Relaxed structures: TiSnS3Se

One point defect at a time was put into TiSnS3Se: S vacancy (site 1 of 3); Se vacancy; S-on-Sn antisite. The perfect cell has 24 atoms. Its lattice was held, and the atoms relaxed.

A neutral S vacancy (site 1 of 3) in TiSnS3Se (P3m1), 24-atom cell, spin-polarized, relaxed in PBE+D3(BJ) (GPAW):
{"group": "P3m1", "cell": {"a": 7.146, "c": 11.457}, "sites": [["S", "1c", "2/3", "1/3", 0.3621], ["S", "1c", "2/3", "1/3", 0.8617], ["S", "3d", 0.1604, 0.3209, 0.9009], ["S", "3d", 0.1641, 0.3281, 0.3588], ["S", "3d", 0.5035, 0.0069, 0.1222], ["Se", "1a", 0, 0, 0.6401], ["Se", "3d", 0.006, 0.503, 0.637], ["Sn", "1b", "1/3", "2/3", 0.4863], ["Sn", "3d", 0.333, 0.1665, 0.4939], ["Ti", "1b", "1/3", "2/3", 0.0116], ["Ti", "3d", 0.3766, 0.1883, 0.9934]]}

A neutral Se vacancy in TiSnS3Se (P3m1), 24-atom cell, relaxed in PBE+D3(BJ) (GPAW):
23
Lattice="7.1455 0 0 -3.5728 6.1882 0 0 0 11.4565" pbc="T T T"
Ti -0.015 0.157 0.034
Ti 1.938 3.126 0.023
Ti -0.028 6.062 0.006
Ti 5.349 3.104 0.052
S 0.02 2.083 1.383
S 3.59 2.092 1.373
S -1.742 5.174 1.374
S 1.796 5.175 1.352
S 5.355 1.047 4.104
S 1.747 1.015 4.162
S 3.246 3.956 4.23
S -0.049 4.124 4.165
Sn 5.221 3.168 5.49
Sn 3.552 6.062 5.49
Sn 3.56 0.01 5.645
Sn 1.456 2.921 6.146
Se -1.788 5.175 7.316
Se 3.768 2.065 7.372
Se 1.871 5.352 7.372
S 1.803 1.054 10.127
S 0.012 4.141 10.102
S 3.602 4.123 10.138
S 5.407 1.067 10.15

A neutral S-on-Sn antisite in TiSnS3Se (P3m1), 24-atom cell, relaxed in PBE+D3(BJ) (GPAW):
{"group": "P3m1", "cell": {"a": 7.146, "c": 11.457}, "sites": [["S", "1a", 0, 0, 0.1203], ["S", "1b", "1/3", "2/3", 0.5083], ["S", "1c", "2/3", "1/3", 0.3603], ["S", "1c", "2/3", "1/3", 0.8828], ["S", "3d", 0.1666, 0.3333, 0.8857], ["S", "3d", 0.1744, 0.3489, 0.3645], ["S", "3d", 0.5005, 0.0009, 0.1193], ["Se", "1a", 0, 0, 0.6361], ["Se", "3d", 0.0119, 0.5059, 0.6363], ["Sn", "3d", 0.3292, 0.1646, 0.4875], ["Ti", "1b", "1/3", "2/3", 0.0034], ["Ti", "3d", 0.3328, 0.1664, 0.0029]]}
